Relaxed structures: TaW3Mo3

Biaxial strain was applied to TaW3Mo3 in the (001) plane. Positive strain is tensile. Indices refer to the conventional cell of the ordered crystal (Cm). The atoms and the rest of the lattice relaxed, so that the only stress is the imposed one.

TaW3Mo3 (Cm), -0.5% biaxial strain in the (001) plane, relaxed in PBE (GPAW):
{"group": "Cm", "cell": {"a": 18.253, "b": 4.478, "c": 2.777, "beta": 95.58}, "sites": [["Mo", "2a", 0.0698, 0.5, 0.7143], ["Mo", "2a", 0.2158, 0.5, 0.1427], ["Mo", "2a", 0.4279, 0, 0.284], ["Ta", "2a", 0.1427, 0, 0.4287], ["W", "2a", 0.2871, 0, 0.8677], ["W", "2a", 0.3579, 0.5, 0.571], ["W", "2a", 0.4986, 0.5, 0.9915]]}

TaW3Mo3 (Cm), +0.5% biaxial strain in the (001) plane, relaxed in PBE (GPAW):
{"group": "Cm", "cell": {"a": 18.436, "b": 4.523, "c": 2.753, "beta": 95.67}, "sites": [["Mo", "2a", 0.0697, 0.5, 0.7145], ["Mo", "2a", 0.2159, 0.5, 0.1425], ["Mo", "2a", 0.4278, 0, 0.2839], ["Ta", "2a", 0.1427, 0, 0.4287], ["W", "2a", 0.2872, 0, 0.8683], ["W", "2a", 0.358, 0.5, 0.571], ["W", "2a", 0.4986, 0.5, 0.9911]]}

TaW3Mo3 (Cm), +1% biaxial strain in the (001) plane, relaxed in PBE (GPAW):
{"group": "Cm", "cell": {"a": 18.528, "b": 4.545, "c": 2.742, "beta": 95.72}, "sites": [["Mo", "2a", 0.0697, 0.5, 0.7147], ["Mo", "2a", 0.216, 0.5, 0.1423], ["Mo", "2a", 0.4278, 0, 0.2839], ["Ta", "2a", 0.1428, 0, 0.4287], ["W", "2a", 0.2873, 0, 0.8685], ["W", "2a", 0.358, 0.5, 0.5709], ["W", "2a", 0.4985, 0.5, 0.991]]}

TaW3Mo3 (Cm), +1% biaxial strain in the (001) plane, other dimensions held, relaxed in PBE (GPAW):
{"group": "Cm", "cell": {"a": 18.528, "b": 4.545, "c": 2.765, "beta": 95.68}, "sites": [["Mo", "2a", 0.0697, 0.5, 0.7146], ["Mo", "2a", 0.216, 0.5, 0.1425], ["Mo", "2a", 0.4278, 0, 0.2838], ["Ta", "2a", 0.1427, 0, 0.4287], ["W", "2a", 0.2873, 0, 0.8684], ["W", "2a", 0.358, 0.5, 0.5711], ["W", "2a", 0.4985, 0.5, 0.9908]]}
